Relaxed structures: WMo3S6Te2

One point defect at a time was put into WMo3S6Te2: Mo vacancy (site 3 of 3); Te interstitial; H interstitial. The perfect cell has 24 atoms. Its lattice was held, and the atoms relaxed.

A neutral Mo vacancy (site 3 of 3) in WMo3S6Te2 (Pm), 24-atom cell, relaxed in r2SCAN+rVV10:
23
Lattice="5.6136 3.2656 -0.0008 -5.6136 3.2656 0.0008 -0.0018 3.2656 13.1516" pbc="T T T"
Te -1.945 3.266 1.398
Te 3.673 3.266 1.383
S 0.872 1.633 1.788
S 0.872 4.898 1.788
W -0.958 1.634 3.326
Mo -3.845 3.266 3.322
Mo 1.778 3.266 3.314
W -0.958 4.897 3.326
S -1.933 3.266 4.816
S -1.925 6.531 4.81
S -4.736 4.91 4.866
S 0.877 4.887 4.865
Te 1.161 6.531 7.791
Te 1.952 3.266 8.11
S -0.91 4.907 8.54
S 4.704 4.89 8.539
Mo -1.739 6.531 10.02
Mo 0.985 4.967 10.077
Mo 0.985 8.096 10.077
S 2.341 6.531 11.056
S -3.644 6.531 11.477
S -0.712 5.004 11.596
S -0.712 8.058 11.596

A neutral Mo vacancy (site 3 of 3) in WMo3S6Te2 (Pm), 24-atom cell, relaxed in rVV10:
23
Lattice="5.6892 3.3107 -0.002 -5.6892 3.3107 0.002 -0.0046 3.3107 13.1718" pbc="T T T"
Te -1.997 3.311 1.374
Te 3.697 3.311 1.353
S 0.859 1.654 1.775
S 0.859 4.967 1.775
W -0.995 1.656 3.336
Mo -3.921 3.311 3.333
Mo 1.778 3.311 3.319
W -0.995 4.966 3.336
S -1.982 3.311 4.846
S -1.976 6.621 4.839
S -4.823 4.98 4.895
S 0.866 4.952 4.893
Te 1.304 6.621 7.766
Te 1.989 3.311 8.087
S -0.916 4.964 8.55
S 4.773 4.968 8.548
Mo -1.742 6.621 10.021
Mo 1.011 5.04 10.093
Mo 1.011 8.203 10.093
S 2.382 6.621 11.095
S -3.679 6.621 11.501
S -0.7 5.083 11.639
S -0.7 8.16 11.639

A neutral Te interstitial in WMo3S6Te2 (Pm), 24-atom cell, relaxed in r2SCAN+rVV10 (doubtful: the cells may differ in a second way, such as a distortion that only some of them made, so their differences needn't come from the stated change):
25
Lattice="5.6136 3.2656 -0.0008 -5.6136 3.2656 0.0008 -0.0018 3.2656 13.1516" pbc="T T T"
Te 0.148 3.315 0.021
Te -2.432 2.449 1.681
Te 3.224 2.422 1.672
S -5.152 4.055 2.138
S 0.46 4.094 2.312
W 4.212 4.072 3.598
Mo 1.35 2.404 3.694
W -1.444 4.067 3.657
Mo 1.332 5.731 3.737
S -2.34 5.722 5.099
S 3.275 5.684 5.111
S 0.391 4.054 5.223
S 0.377 7.352 5.218
Te -3.247 4.094 7.683
Te 2.37 4.076 7.693
S -0.422 2.447 8.041
S -0.438 5.728 8.043
Mo -1.339 4.058 9.535
Mo -4.215 5.72 9.605
Mo 1.427 5.717 9.561
Mo -1.348 7.385 9.56
S -0.463 5.703 10.984
S 2.404 7.342 11.05
S -3.232 7.362 11.082
S -0.462 9.004 11.129

A neutral Te interstitial in WMo3S6Te2 (Pm), 24-atom cell, relaxed in rVV10 (doubtful: the cells may differ in a second way, such as a distortion that only some of them made, so their differences needn't come from the stated change):
25
Lattice="5.6892 3.3107 -0.002 -5.6892 3.3107 0.002 -0.0046 3.3107 13.1718" pbc="T T T"
Te 0.173 3.362 0.018
Te -2.464 2.496 1.644
Te 3.272 2.468 1.631
S 0.473 0.817 2.117
S 0.473 4.175 2.319
W 4.273 4.141 3.594
Mo 1.374 2.449 3.7
W -1.466 4.137 3.663
Mo 1.354 5.835 3.747
S -2.365 5.815 5.118
S 3.325 5.773 5.13
S 0.397 4.126 5.246
S 0.38 7.471 5.24
Te -3.3 4.139 7.681
Te 2.393 4.119 7.692
S -0.432 2.464 8.042
S -0.452 5.792 8.042
Mo -1.364 4.092 9.551
Mo -4.281 5.785 9.635
Mo 1.439 5.781 9.582
Mo -1.374 7.474 9.581
S -0.484 5.757 11.005
S 2.434 7.428 11.089
S -3.282 7.451 11.128
S -0.477 9.114 11.176

A neutral H interstitial in WMo3S6Te2 (Pm), 24-atom cell, relaxed in r2SCAN+rVV10:
25
Lattice="5.6136 3.2656 -0.0008 -5.6136 3.2656 0.0008 -0.0018 3.2656 13.1516" pbc="T T T"
Te -1.932 3.199 1.499
Te 3.682 3.202 1.498
S 0.881 1.567 1.893
S 0.881 4.833 1.892
W -0.945 1.567 3.434
Mo -3.832 3.2 3.425
Mo 1.781 3.2 3.424
W -0.946 4.833 3.43
S -1.916 3.201 4.914
S -1.916 6.465 4.914
S -4.727 4.833 4.98
S 0.885 4.833 4.979
Te 1.858 3.21 8.036
Te 1.858 6.456 8.036
S -0.923 4.833 8.435
S 4.645 4.833 8.432
H -2.913 4.833 9.888
Mo 0.887 4.833 9.998
Mo -1.823 6.479 10
Mo 3.791 6.453 9.999
Mo 0.815 8.099 10.012
S 1.845 6.443 11.499
S -3.769 6.488 11.5
S -0.932 4.833 11.559
S -0.98 8.099 11.582

A neutral H interstitial in WMo3S6Te2 (Pm), 24-atom cell, relaxed in rVV10:
25
Lattice="5.6892 3.3107 -0.002 -5.6892 3.3107 0.002 -0.0046 3.3107 13.1718" pbc="T T T"
Te -1.966 3.243 1.47
Te 3.724 3.246 1.468
S 0.886 1.589 1.878
S 0.886 4.9 1.876
W -0.964 1.589 3.442
Mo -3.891 3.244 3.432
Mo 1.798 3.245 3.43
W -0.965 4.9 3.438
S -1.948 3.246 4.942
S -1.948 6.554 4.942
S -4.796 4.9 5.009
S 0.891 4.9 5.007
Te 1.884 3.255 8.013
Te 1.884 6.545 8.013
S -0.927 4.9 8.429
S 4.709 4.9 8.433
H -2.944 4.9 9.901
Mo 0.902 4.9 10.018
Mo -1.846 6.56 10.021
Mo 3.843 6.55 10.019
Mo 0.833 8.211 10.035
S 1.871 6.531 11.54
S -3.819 6.58 11.542
S -0.937 4.9 11.603
S -0.991 8.211 11.62
